Relaxed structures: Mg2Cd2HgTe5

In Mg2Cd2HgTe5, every Hg atom was replaced by Be or Zn. Each began in the structure of Mg2Cd2HgTe5, and the atoms and the lattice relaxed within its symmetry.

Mg2Cd2HgTe5 (R3m), relaxed in r2SCAN (our DFT code):
{"group": "R3m", "cell": {"a": 4.62, "c": 56.338}, "sites": [["Cd", "3a", 0, 0, 0.1996], ["Cd", "3a", 0, 0, 0.3998], ["Hg", "3a", 0, 0, 0.6003], ["Mg", "3a", 0, 0, 0.0006], ["Mg", "3a", 0, 0, 0.8002], ["Te", "3a", 0, 0, 0.149], ["Te", "3a", 0, 0, 0.3494], ["Te", "3a", 0, 0, 0.5498], ["Te", "3a", 0, 0, 0.7504], ["Te", "3a", 0, 0, 0.9509]]}

Mg2Cd2BeTe5 (R3m), relaxed in r2SCAN (our DFT code):
{"group": "R3m", "cell": {"a": 4.483, "c": 55.394}, "sites": [["Be", "3a", 0, 0, 0.5996], ["Cd", "3a", 0, 0, 0.2033], ["Cd", "3a", 0, 0, 0.398], ["Mg", "3a", 0, 0, 0.8013], ["Mg", "3a", 0, 0, 0.996], ["Te", "3a", 0, 0, 0.1524], ["Te", "3a", 0, 0, 0.3472], ["Te", "3a", 0, 0, 0.5558], ["Te", "3a", 0, 0, 0.751], ["Te", "3a", 0, 0, 0.9454]]}

Mg2Cd2BeTe5 (R3m), relaxed in PBEsol (VASP):
{"group": "R3m", "cell": {"a": 4.446, "c": 55.052}, "sites": [["Be", "3a", 0, 0, 0.5998], ["Cd", "3a", 0, 0, 0.2035], ["Cd", "3a", 0, 0, 0.398], ["Mg", "3a", 0, 0, 0.8013], ["Mg", "3a", 0, 0, 0.9958], ["Te", "3a", 0, 0, 0.1528], ["Te", "3a", 0, 0, 0.3473], ["Te", "3a", 0, 0, 0.5559], ["Te", "3a", 0, 0, 0.7508], ["Te", "3a", 0, 0, 0.945]]}
